Crystal record: FeMo2Mn (F-43m)

This crystal was derived from WMo2Cr (F-43m) by replacing Cr by Mn, then replacing W by Fe.

The geometry is from r2SCAN (our DFT code, 500 eV cutoff) under symmetry constraints. Values from the hybrid HSE06 (our DFT code), PBEsol (our DFT code) and the machine-learned potential MACE-MPA-0 follow a separate relaxation.

Computing times, on virtual CPUs of a shared AMD EPYC server
Method | k-points | One run
r2SCAN (our DFT code) | 12×12×12 | 69 s on 1 CPU
r2SCAN (VASP) | 12×12×12 | not given
PBEsol (our DFT code) | 12×12×12 | 2.1 min on 1 CPU
MS2 (VASP) | 12×12×12 | not given
HSE06 (our DFT code) | 11×11×11 | 1.7 min on 16 CPUs
RPA@PBEsol (VASP) | n/a | not given
MACE-MPA-0 | n/a | under 1 s on 1 CPU
One run is the wall time to compute the 4-atom cell from scratch, at fixed geometry with those k-points, plus any analysis of its bands, orbitals and charges, which differs between methods. The RPA's time for a cell covers about twenty starts of its program, on the primitive cell and several k-meshes, which count as one run.

r2SCAN tends to overstate a metal's moments. The formation energy's elemental references include antiferromagnetic fcc Mn. HSE06 tends to make a metal's bands too wide and its moments too large, so a GGA is often nearer to measurement. The density of states is a broadened average over interpolated bands, and can be 20% or more from the value at the Fermi level itself. Bulk FeMo2Mn was computed with parallel spins. At its relaxed geometry under PBEsol, one antiparallel start ends within 15 meV per magnetic atom, so the true order is left open. That test may not hold for r2SCAN, which finds much larger moments.

The crystal is cubic, F-43m (No. 216), with a = 6.038 Å. Its sites are Mn 4d (1/4, 1/4, 3/4); Mo 4b (0, 0, 1/2), 4c (1/4, 1/4, 1/4); Fe 4a (0, 0, 0).

Property | Method and value
Formation energy (eV/atom) | r2SCAN gives 0.212, PBEsol gives 0.129, MACE-MPA-0 gives 0.118
Spin moment per atom (μB) | r2SCAN gives 1.03, HSE06 gives 1.76, PBEsol gives 0.77
Volume per atom (Å³) | r2SCAN gives 13.76, PBEsol gives 13.11, MACE-MPA-0 gives 14.02
Bulk modulus (GPa) | PBEsol gives 244, MACE-MPA-0 gives 195
Density of states at E_F (states/eV per atom) | r2SCAN gives 0.91, HSE06 gives 0.70, PBEsol gives 0.98
Shear modulus (GPa) | PBEsol gives 104, MACE-MPA-0 gives 83

It has no band gap in r2SCAN, and the states at the Fermi level are mainly Mo d and Fe d. It has none in HSE06 either.

At 0 K, r2SCAN finds no imaginary vibration at the zone centre. In r2SCAN it is unstable against its elements. The RPA's numerical error is about 5 meV per atom in a crystal with a clear gap and 15 in one without (40 in a magnetic metal), or at times three times that, so it doesn't resolve smaller differences. Its formation energies count from magnetic elements whose own energies can be 0.1 to 0.2 eV per atom off. In RPA@PBEsol (VASP), at the r2SCAN geometry and so with some strain energy, this crystal's formation energy from the elements is 0.122 eV/atom.